Relaxed structures: MgBe2Zn2S5

Films of MgBe2Zn2S5 with (11-20) faces were cut to different thicknesses. Each has the bulk's composition, and bare surfaces. Indices refer to the conventional cell of the ordered crystal (R3m). The in-plane lattice was held at the bulk's, and all atoms relaxed.

The (11-20) surface of MgBe2Zn2S5 (R3m), 3.7 Å film, relaxed in HSE06:
20
Lattice="15.4744 -0.0051 0 -0.8828 6.3484 0 0 0 14.8352" pbc="T T F"
S 4.262 5.635 6.157
S 10.733 5.307 6.292
S 7.695 2.882 6.44
S 14.638 1.214 6.743
S 1.816 3.335 6.776
Be 2.518 5.21 7.035
Zn 8.678 4.869 7.069
Zn 12.49 0.809 7.272
Be -0.091 3.009 7.267
Mg 6.131 1.034 7.418
Mg 5.69 4.208 7.417
Zn 12.049 3.983 7.563
Be -0.532 6.183 7.568
Zn 9.119 1.695 7.766
Be 2.959 2.036 7.8
S 2.257 0.161 8.059
S 14.196 4.389 8.092
S 7.253 6.056 8.395
S 11.174 2.133 8.543
S 4.704 2.46 8.678

The (11-20) surface of MgBe2Zn2S5 (R3m), 3.7 Å film, relaxed in PBEsol:
20
Lattice="15.3844 -0.0001 0 -0.8756 6.2967 0 0 0 14.8352" pbc="T T F"
S 4.237 5.615 6.139
S 10.672 5.252 6.3
S 7.674 2.865 6.424
S 14.537 1.194 6.711
S 1.8 3.309 6.745
Be 2.505 5.179 7.04
Zn 8.639 4.828 7.097
Zn 12.413 0.795 7.269
Be -0.101 2.976 7.263
Mg 6.104 1.044 7.43
Mg 5.667 4.193 7.405
Zn 11.975 3.943 7.566
Be -0.539 6.124 7.572
Zn 9.077 1.68 7.738
Be 2.942 2.031 7.795
S 2.238 0.161 8.09
S 14.099 4.342 8.124
S 7.236 6.014 8.412
S 11.109 2.104 8.535
S 4.674 2.466 8.697

The (11-20) surface of MgBe2Zn2S5 (R3m), 3.7 Å film, relaxed in r2SCAN:
20
Lattice="15.4494 -0.005 0 -0.8814 6.3378 0 0 0 14.8352" pbc="T T F"
S 4.261 5.64 6.158
S 10.712 5.292 6.306
S 7.701 2.88 6.438
S 14.596 1.203 6.733
S 1.806 3.33 6.766
Be 2.513 5.206 7.034
Zn 8.674 4.854 7.089
Zn 12.464 0.8 7.272
Be -0.103 2.999 7.262
Mg 6.136 1.046 7.422
Mg 5.695 4.215 7.414
Zn 12.023 3.969 7.563
Be -0.544 6.168 7.573
Zn 9.114 1.685 7.746
Be 2.954 2.037 7.801
S 2.246 0.161 8.069
S 14.155 4.372 8.102
S 7.261 6.049 8.397
S 11.153 2.123 8.53
S 4.701 2.471 8.677

The (11-20) surface of MgBe2Zn2S5 (R3m), 5.5 Å film, relaxed in HSE06:
30
Lattice="15.4744 -0.0051 0 -0.8828 6.3484 0 0 0 16.6703" pbc="T T F"
S 8.142 2.261 6.275
S 11.05 4.844 6.29
S 4.148 5.893 6.252
Mg 5.82 1.763 6.526
S 14.813 1.108 6.582
S 1.746 3.515 6.593
Zn 8.886 4.347 6.732
Zn 12.615 0.585 6.806
Be 2.309 5.458 6.935
Be -0.166 3.043 7.014
Be 0.096 0.143 8.335
S 2.215 0.341 8.335
Zn 8.941 1.443 8.335
S 11.322 1.736 8.335
Be 2.558 2.578 8.335
S 4.647 2.799 8.335
Zn 11.892 3.997 8.335
S 14.263 4.278 8.335
Mg 5.187 5.133 8.335
S 7.641 5.484 8.335
Be -0.166 3.043 9.657
Be 2.309 5.458 9.735
Zn 12.615 0.585 9.864
Zn 8.886 4.347 9.939
S 14.813 1.108 10.088
Mg 5.82 1.763 10.144
S 1.746 3.515 10.078
S 8.142 2.261 10.395
S 11.05 4.844 10.38
S 4.148 5.893 10.418

The (11-20) surface of MgBe2Zn2S5 (R3m), 5.5 Å film, relaxed in PBEsol:
30
Lattice="15.3844 -0.0001 0 -0.8756 6.2967 0 0 0 16.6703" pbc="T T F"
S 4.13 5.84 6.236
S 8.132 2.25 6.282
S 10.993 4.804 6.3
Mg 5.803 1.762 6.533
S 14.714 1.085 6.577
S 1.73 3.477 6.585
Zn 8.857 4.313 6.785
Zn 12.541 0.57 6.859
Be 2.297 5.414 6.943
Be -0.179 3.01 7.025
Be 0.074 0.132 8.335
S 2.189 0.346 8.335
Zn 8.894 1.459 8.335
S 11.248 1.741 8.335
Be 2.524 2.552 8.335
S 4.608 2.782 8.335
Zn 11.813 3.984 8.335
S 14.157 4.251 8.335
Mg 5.156 5.114 8.335
S 7.611 5.467 8.335
Be -0.179 3.01 9.645
Be 2.297 5.414 9.727
Zn 12.541 0.57 9.811
Zn 8.857 4.313 9.886
S 14.714 1.085 10.093
Mg 5.803 1.762 10.137
S 1.73 3.477 10.085
S 8.132 2.25 10.388
S 10.993 4.804 10.37
S 4.13 5.84 10.435

The (11-20) surface of MgBe2Zn2S5 (R3m), 5.5 Å film, relaxed in r2SCAN:
30
Lattice="15.4494 -0.005 0 -0.8814 6.3378 0 0 0 16.6703" pbc="T T F"
S 4.152 5.89 6.249
S 8.147 2.267 6.284
S 11.031 4.837 6.301
Mg 5.82 1.774 6.52
S 14.768 1.092 6.575
S 1.736 3.503 6.584
Zn 12.587 0.573 6.835
Zn 8.885 4.337 6.763
Be 2.308 5.447 6.923
Be -0.18 3.03 7.001
Be 0.084 0.132 8.335
S 2.208 0.335 8.335
Zn 8.933 1.452 8.335
S 11.299 1.739 8.335
Be 2.553 2.571 8.335
S 4.647 2.801 8.335
Zn 11.867 3.993 8.335
S 14.222 4.259 8.335
Mg 5.19 5.135 8.335
S 7.642 5.491 8.335
Be -0.18 3.03 9.669
Be 2.308 5.447 9.747
Zn 12.587 0.573 9.835
Zn 8.885 4.337 9.908
S 14.768 1.092 10.096
S 1.736 3.503 10.087
Mg 5.82 1.774 10.151
S 8.147 2.267 10.386
S 11.031 4.837 10.37
S 4.152 5.89 10.422

The (11-20) surface of MgBe2Zn2S5 (R3m), 7.3 Å film, relaxed in HSE06:
40
Lattice="15.4744 -0.0051 0 -0.8828 6.3484 0 0 0 18.5055" pbc="T T F"
S 8.148 2.273 6.188
S 11.068 4.852 6.204
S 4.096 5.891 6.156
Mg 5.842 1.718 6.527
S 14.823 1.102 6.658
S 1.755 3.505 6.689
Zn 8.932 4.327 6.754
Zn 12.641 0.539 6.902
Be 2.319 5.451 7.004
Be -0.136 3.017 7.16
Mg 5.249 5.075 8.11
Zn 9.013 1.402 8.153
Zn 11.934 3.962 8.167
Be 0.113 0.095 8.32
Be 2.604 2.525 8.334
S 4.691 2.758 8.335
S 7.668 5.465 8.303
S 2.225 0.323 8.372
S 11.354 1.719 8.368
S 14.281 4.262 8.391
S 14.723 1.088 10.114
S 1.783 3.497 10.133
S 10.912 4.893 10.137
S 8.11 2.291 10.202
Be -0.329 3.27 10.186
Be 2.162 5.699 10.172
S 4.249 5.932 10.171
Zn 12.376 0.788 10.338
Mg 5.69 1.901 10.395
Zn 8.572 4.576 10.353
Be -0.577 6.191 11.346
Be 2.76 2.277 11.501
Zn 12.2 3.713 11.604
S 2.197 0.33 11.816
Zn 9.373 1.153 11.751
S 14.382 4.277 11.848
Mg 5.401 4.892 11.978
S 11.509 1.678 12.301
S 4.538 2.717 12.349
S 7.707 5.447 12.318

The (11-20) surface of MgBe2Zn2S5 (R3m), 7.3 Å film, relaxed in PBEsol:
40
Lattice="15.3844 -0.0001 0 -0.8756 6.2967 0 0 0 18.5055" pbc="T T F"
S 4.077 5.835 6.14
S 8.141 2.266 6.204
S 11.011 4.813 6.228
Mg 5.829 1.709 6.545
S 14.721 1.08 6.657
S 1.741 3.465 6.688
Zn 8.905 4.293 6.818
Zn 12.566 0.523 6.961
Be 2.309 5.406 7.015
Be -0.148 2.982 7.175
Mg 5.228 5.042 8.103
Zn 8.969 1.416 8.166
Zn 11.856 3.947 8.186
Be 0.09 0.088 8.331
Be 2.575 2.498 8.343
S 4.657 2.733 8.346
S 7.644 5.446 8.321
S 2.199 0.322 8.377
S 11.284 1.721 8.381
S 14.178 4.232 8.4
S 14.616 1.084 10.105
S 1.761 3.47 10.128
S 10.846 4.869 10.124
S 8.082 2.297 10.185
Be -0.348 3.237 10.175
Be 2.137 5.647 10.163
S 4.219 5.882 10.159
Zn 12.294 0.799 10.319
Zn 8.532 4.564 10.34
Mg 5.666 1.894 10.402
Be -0.586 6.13 11.331
Be 2.747 2.257 11.49
Zn 12.128 3.671 11.544
Zn 9.343 1.145 11.687
S 2.179 0.317 11.818
S 14.283 4.228 11.849
Mg 5.391 4.857 11.96
S 11.449 1.665 12.277
S 7.703 5.415 12.302
S 4.515 2.687 12.366

The (11-20) surface of MgBe2Zn2S5 (R3m), 7.3 Å film, relaxed in r2SCAN:
40
Lattice="15.4494 -0.005 0 -0.8814 6.3378 0 0 0 18.5055" pbc="T T F"
S 8.158 2.278 6.202
S 11.047 4.844 6.223
S 4.103 5.885 6.153
Mg 5.846 1.725 6.521
S 14.774 1.089 6.648
S 1.745 3.492 6.678
Zn 8.93 4.316 6.792
Zn 12.611 0.527 6.931
Be 2.317 5.44 6.99
Be -0.152 3.005 7.143
Mg 5.252 5.075 8.112
Zn 9.007 1.409 8.161
Zn 11.907 3.959 8.177
Be 0.1 0.087 8.312
Be 2.6 2.517 8.327
S 4.692 2.758 8.332
S 7.67 5.47 8.31
S 2.217 0.317 8.366
S 11.333 1.722 8.372
S 14.24 4.246 8.387
S 14.681 1.077 10.119
S 1.776 3.486 10.139
S 10.893 4.891 10.133
S 8.11 2.301 10.195
Be -0.341 3.256 10.193
Be 2.159 5.686 10.179
S 4.251 5.927 10.174
Zn 12.348 0.79 10.328
Zn 8.566 4.578 10.345
Mg 5.693 1.906 10.393
Be -0.593 6.174 11.363
Be 2.758 2.271 11.516
Zn 12.17 3.696 11.574
Zn 9.371 1.147 11.714
S 2.186 0.324 11.828
S 14.334 4.258 11.858
Mg 5.405 4.894 11.985
S 11.487 1.675 12.283
S 7.717 5.446 12.303
S 4.544 2.716 12.352
